Relaxed structures: Fe

Films of Fe with (110) faces were cut to different thicknesses. Each has the bulk's composition, and bare surfaces. The in-plane lattice was held at the bulk's, and all atoms relaxed.

The (110) surface of Fe (Im-3m), 4.0 Å film, spin-polarized, relaxed in PBE (GPAW):
2
Lattice="2.4617 0 0 -0.8206 2.3209 0 0 0 15.0026" pbc="T T F"
Fe 0.821 1.16 6.513
Fe 0 0 8.49

The (110) surface of Fe (Im-3m), 10.0 Å film, spin-polarized, relaxed in PBE (GPAW):
5
Lattice="2.4617 0 0 -0.8206 2.3209 0 0 0 21.0103" pbc="T T F"
Fe 0.821 1.16 6.483
Fe 0 0 8.489
Fe 0.821 1.16 10.505
Fe 0 0 12.521
Fe 0.821 1.16 14.528

The (110) surface of Fe (Im-3m), 16.0 Å film, spin-polarized, relaxed in PBE (GPAW):
8
Lattice="2.4617 0 0 -0.8206 2.3209 0 0 0 27.018" pbc="T T F"
Fe 0.821 1.16 6.482
Fe 0 0 8.489
Fe 0.821 1.16 10.51
Fe 0 0 12.509
Fe 0.821 1.16 14.509
Fe 0 0 16.508
Fe 0.821 1.16 18.529
Fe 0 0 20.535

The (110) surface of Fe (Im-3m), 22.0 Å film, spin-polarized, relaxed in PBE (GPAW):
11
Lattice="2.4617 0 0 -0.8206 2.3209 0 0 0 33.0257" pbc="T T F"
Fe 0.821 1.16 6.472
Fe 0 0 8.479
Fe 0.821 1.16 10.499
Fe 0 0 12.501
Fe 0.821 1.16 14.505
Fe 0 0 16.513
Fe 0.821 1.16 18.52
Fe 0 0 20.525
Fe 0.821 1.16 22.527
Fe 0 0 24.547
Fe 0.821 1.16 26.554
